Relaxed structures: C6H3F3

Hydrostatic pressure was applied to C6H3F3. The atoms and the lattice relaxed at each pressure.

C6H3F3 (C2/c), relaxed in r2SCAN+D3(BJ):
{"group": "C2/c", "cell": {"a": 8.13, "b": 10.755, "c": 7.127, "beta": 124.18}, "sites": [["C", "4e", 0, 0.3388, 0.25], ["C", "4e", 0, 0.4038, 0.75], ["C", "8f", 0.1678, 0.4693, 0.803], ["C", "8f", 0.17, 0.4023, 0.3027], ["F", "4e", 0, 0.2797, 0.75], ["F", "8f", 0.1715, 0.096, 0.146], ["H", "4e", 0, 0.2384, 0.25], ["H", "8f", 0.1976, 0.146, 0.658]]}

C6H3F3 (C2/c), relaxed in r2SCAN+D4:
{"group": "C2/c", "cell": {"a": 8.129, "b": 10.778, "c": 7.124, "beta": 123.89}, "sites": [["C", "4e", 0, 0.3385, 0.25], ["C", "4e", 0, 0.4047, 0.75], ["C", "8f", 0.1677, 0.47, 0.8034], ["C", "8f", 0.1699, 0.4019, 0.3031], ["F", "4e", 0, 0.2807, 0.75], ["F", "8f", 0.1718, 0.0952, 0.1452], ["H", "4e", 0, 0.2384, 0.25], ["H", "8f", 0.1977, 0.1463, 0.657]]}

C6H3F3 (C2/c), relaxed in HSE06+D3(BJ):
{"group": "C2/c", "cell": {"a": 8.022, "b": 10.975, "c": 7.242, "beta": 121.71}, "sites": [["C", "4e", 0, 0.3426, 0.25], ["C", "4e", 0, 0.4056, 0.75], ["C", "8f", 0.1678, 0.4697, 0.8022], ["C", "8f", 0.1698, 0.4047, 0.3022], ["F", "4e", 0, 0.2847, 0.75], ["F", "8f", 0.172, 0.0935, 0.1475], ["H", "4e", 0, 0.2442, 0.25], ["H", "8f", 0.1972, 0.1425, 0.6579]]}

C6H3F3 (C2/c), at 1.5 GPa, relaxed in r2SCAN+D3(BJ):
{"group": "C2/c", "cell": {"a": 7.773, "b": 10.621, "c": 6.57, "beta": 121.21}, "sites": [["C", "4e", 0, 0.3313, 0.25], ["C", "4e", 0, 0.4086, 0.75], ["C", "8f", 0.1738, 0.4748, 0.812], ["C", "8f", 0.1761, 0.3953, 0.3111], ["F", "4e", 0, 0.283, 0.75], ["F", "8f", 0.1598, 0.0916, 0.1272], ["H", "4e", 0, 0.2299, 0.25], ["H", "8f", 0.1871, 0.1536, 0.6445]]}

C6H3F3 (C2/c), at 1.5 GPa, relaxed in rVV10:
{"group": "C2/c", "cell": {"a": 7.726, "b": 10.684, "c": 6.582, "beta": 120.71}, "sites": [["C", "4e", 0, 0.3314, 0.25], ["C", "4e", 0, 0.4083, 0.75], ["C", "8f", 0.1751, 0.4746, 0.8109], ["C", "8f", 0.1774, 0.3955, 0.3098], ["F", "4e", 0, 0.2814, 0.75], ["F", "8f", 0.1553, 0.0922, 0.1286], ["H", "4e", 0, 0.23, 0.25], ["H", "8f", 0.1847, 0.1534, 0.6467]]}

C6H3F3 (C2/c), at 1.5 GPa, relaxed in r2SCAN+D4:
{"group": "C2/c", "cell": {"a": 7.773, "b": 10.636, "c": 6.578, "beta": 121.05}, "sites": [["C", "4e", 0, 0.3312, 0.25], ["C", "4e", 0, 0.4091, 0.75], ["C", "8f", 0.1736, 0.4752, 0.812], ["C", "8f", 0.1759, 0.3952, 0.3112], ["F", "4e", 0, 0.2836, 0.75], ["F", "8f", 0.1601, 0.0912, 0.1271], ["H", "4e", 0, 0.23, 0.25], ["H", "8f", 0.1873, 0.1537, 0.6443]]}

C6H3F3 (C2/c), at 1.5 GPa, relaxed in HSE06+D3(BJ):
{"group": "C2/c", "cell": {"a": 7.786, "b": 10.666, "c": 6.702, "beta": 120.98}, "sites": [["C", "4e", 0, 0.333, 0.25], ["C", "4e", 0, 0.4085, 0.75], ["C", "8f", 0.1728, 0.4743, 0.8095], ["C", "8f", 0.1748, 0.3967, 0.3089], ["F", "4e", 0, 0.2842, 0.75], ["F", "8f", 0.1622, 0.0909, 0.1322], ["H", "4e", 0, 0.232, 0.25], ["H", "8f", 0.1887, 0.152, 0.6473]]}

C6H3F3 (C2/c), at 3 GPa, relaxed in r2SCAN+D3(BJ):
{"group": "C2/c", "cell": {"a": 7.596, "b": 10.528, "c": 6.302, "beta": 119.74}, "sites": [["C", "4e", 0, 0.3275, 0.25], ["C", "4e", 0, 0.4105, 0.75], ["C", "8f", 0.1766, 0.4772, 0.8169], ["C", "8f", 0.1791, 0.3919, 0.3156], ["F", "4e", 0, 0.2839, 0.75], ["F", "8f", 0.1543, 0.09, 0.1165], ["H", "4e", 0, 0.2254, 0.25], ["H", "8f", 0.1822, 0.1574, 0.6379]]}

C6H3F3 (C2/c), at 3 GPa, relaxed in r2SCAN+D4:
{"group": "C2/c", "cell": {"a": 7.591, "b": 10.539, "c": 6.296, "beta": 119.38}, "sites": [["C", "4e", 0, 0.3273, 0.25], ["C", "4e", 0, 0.4111, 0.75], ["C", "8f", 0.1765, 0.4777, 0.8176], ["C", "8f", 0.1789, 0.3916, 0.3163], ["F", "4e", 0, 0.2846, 0.75], ["F", "8f", 0.1547, 0.0895, 0.1151], ["H", "4e", 0, 0.2253, 0.25], ["H", "8f", 0.1823, 0.1577, 0.6365]]}

C6H3F3 (C2/c), at 3 GPa, relaxed in HSE06+D3(BJ):
{"group": "C2/c", "cell": {"a": 7.613, "b": 10.547, "c": 6.398, "beta": 119.67}, "sites": [["C", "4e", 0, 0.3292, 0.25], ["C", "4e", 0, 0.4097, 0.75], ["C", "8f", 0.1758, 0.4762, 0.8152], ["C", "8f", 0.1779, 0.3935, 0.314], ["F", "4e", 0, 0.2841, 0.75], ["F", "8f", 0.1566, 0.0899, 0.1204], ["H", "4e", 0, 0.2273, 0.25], ["H", "8f", 0.1836, 0.1557, 0.6395]]}

C6H3F3 (C2/c), at 4.5 GPa, relaxed in r2SCAN+D3(BJ):
{"group": "C2/c", "cell": {"a": 7.398, "b": 10.482, "c": 6.065, "beta": 117.11}, "sites": [["C", "4e", 0, 0.3241, 0.25], ["C", "4e", 0, 0.4133, 0.75], ["C", "8f", 0.1789, 0.4801, 0.8239], ["C", "8f", 0.1817, 0.3886, 0.3222], ["F", "4e", 0, 0.2862, 0.75], ["F", "8f", 0.1503, 0.0877, 0.1023], ["H", "4e", 0, 0.2217, 0.25], ["H", "8f", 0.1776, 0.161, 0.6271]]}

C6H3F3 (C2/c), at 4.5 GPa, relaxed in rVV10:
{"group": "C2/c", "cell": {"a": 7.472, "b": 10.508, "c": 6.142, "beta": 118.33}, "sites": [["C", "4e", 0, 0.325, 0.25], ["C", "4e", 0, 0.4113, 0.75], ["C", "8f", 0.179, 0.4785, 0.8201], ["C", "8f", 0.1816, 0.3898, 0.318], ["F", "4e", 0, 0.2825, 0.75], ["F", "8f", 0.1477, 0.0899, 0.1083], ["H", "4e", 0, 0.2222, 0.25], ["H", "8f", 0.1779, 0.16, 0.6347]]}

C6H3F3 (C2/c), at 4.5 GPa, relaxed in r2SCAN+D4:
{"group": "C2/c", "cell": {"a": 7.405, "b": 10.487, "c": 6.072, "beta": 117.11}, "sites": [["C", "4e", 0, 0.3242, 0.25], ["C", "4e", 0, 0.4134, 0.75], ["C", "8f", 0.1787, 0.4801, 0.8239], ["C", "8f", 0.1815, 0.3887, 0.3222], ["F", "4e", 0, 0.2863, 0.75], ["F", "8f", 0.1506, 0.0877, 0.1024], ["H", "4e", 0, 0.2219, 0.25], ["H", "8f", 0.1779, 0.1609, 0.627]]}

C6H3F3 (C2/c), at 4.5 GPa, relaxed in HSE06+D3(BJ):
{"group": "C2/c", "cell": {"a": 7.442, "b": 10.474, "c": 6.161, "beta": 117.72}, "sites": [["C", "4e", 0, 0.3255, 0.25], ["C", "4e", 0, 0.412, 0.75], ["C", "8f", 0.1781, 0.4788, 0.821], ["C", "8f", 0.1804, 0.3901, 0.3194], ["F", "4e", 0, 0.2857, 0.75], ["F", "8f", 0.1524, 0.088, 0.1084], ["H", "4e", 0, 0.2231, 0.25], ["H", "8f", 0.1793, 0.1595, 0.631]]}

C6H3F3 (C2/c), at 6 GPa, relaxed in r2SCAN+D3(BJ):
{"group": "C2/c", "cell": {"a": 7.336, "b": 10.403, "c": 5.944, "beta": 116.94}, "sites": [["C", "4e", 0, 0.3225, 0.25], ["C", "4e", 0, 0.4134, 0.75], ["C", "8f", 0.1802, 0.4806, 0.8267], ["C", "8f", 0.183, 0.3873, 0.3244], ["F", "4e", 0, 0.2854, 0.75], ["F", "8f", 0.1479, 0.0879, 0.0962], ["H", "4e", 0, 0.2195, 0.25], ["H", "8f", 0.1756, 0.1627, 0.6243]]}

C6H3F3 (C2/c), at 6 GPa, relaxed in rVV10:
{"group": "C2/c", "cell": {"a": 7.363, "b": 10.452, "c": 5.992, "beta": 117.16}, "sites": [["C", "4e", 0, 0.3228, 0.25], ["C", "4e", 0, 0.4126, 0.75], ["C", "8f", 0.1806, 0.48, 0.8243], ["C", "8f", 0.1834, 0.3878, 0.3219], ["F", "4e", 0, 0.2832, 0.75], ["F", "8f", 0.1453, 0.0891, 0.0999], ["H", "4e", 0, 0.2196, 0.25], ["H", "8f", 0.175, 0.1624, 0.6288]]}

C6H3F3 (C2/c), at 6 GPa, relaxed in r2SCAN+D4:
{"group": "C2/c", "cell": {"a": 7.332, "b": 10.411, "c": 5.946, "beta": 116.75}, "sites": [["C", "4e", 0, 0.3226, 0.25], ["C", "4e", 0, 0.4136, 0.75], ["C", "8f", 0.1801, 0.4807, 0.827], ["C", "8f", 0.1829, 0.3873, 0.3248], ["F", "4e", 0, 0.2857, 0.75], ["F", "8f", 0.1482, 0.0877, 0.0956], ["H", "4e", 0, 0.2196, 0.25], ["H", "8f", 0.1757, 0.1627, 0.6234]]}

C6H3F3 (C2/c), at 6 GPa, relaxed in HSE06+D3(BJ):
{"group": "C2/c", "cell": {"a": 7.356, "b": 10.397, "c": 6.013, "beta": 117.11}, "sites": [["C", "4e", 0, 0.3235, 0.25], ["C", "4e", 0, 0.4125, 0.75], ["C", "8f", 0.1796, 0.4797, 0.8247], ["C", "8f", 0.1819, 0.3883, 0.3227], ["F", "4e", 0, 0.2853, 0.75], ["F", "8f", 0.1497, 0.0878, 0.1005], ["H", "4e", 0, 0.2204, 0.25], ["H", "8f", 0.1768, 0.1616, 0.6262]]}
